Relaxed structures: Pb2TiSnO6

In Pb2TiSnO6, every Pb atom was replaced by Ca or Ba. Each began in the structure of Pb2TiSnO6, and the atoms and the lattice relaxed within its symmetry.

Ca2TiSnO6 (P4/mmm), held on the lattice of Pb2TiSnO6, relaxed in PBE:
{"group": "P4/mmm", "cell": {"a": 4.058, "c": 8.055}, "sites": [["Ca", "2h", 0.5, 0.5, 0.2342], ["O", "2e", 0, 0.5, 0.5], ["O", "2f", 0, 0.5, 0], ["O", "2g", 0, 0, 0.2398], ["Sn", "1b", 0, 0, 0.5], ["Ti", "1a", 0, 0, 0]]}
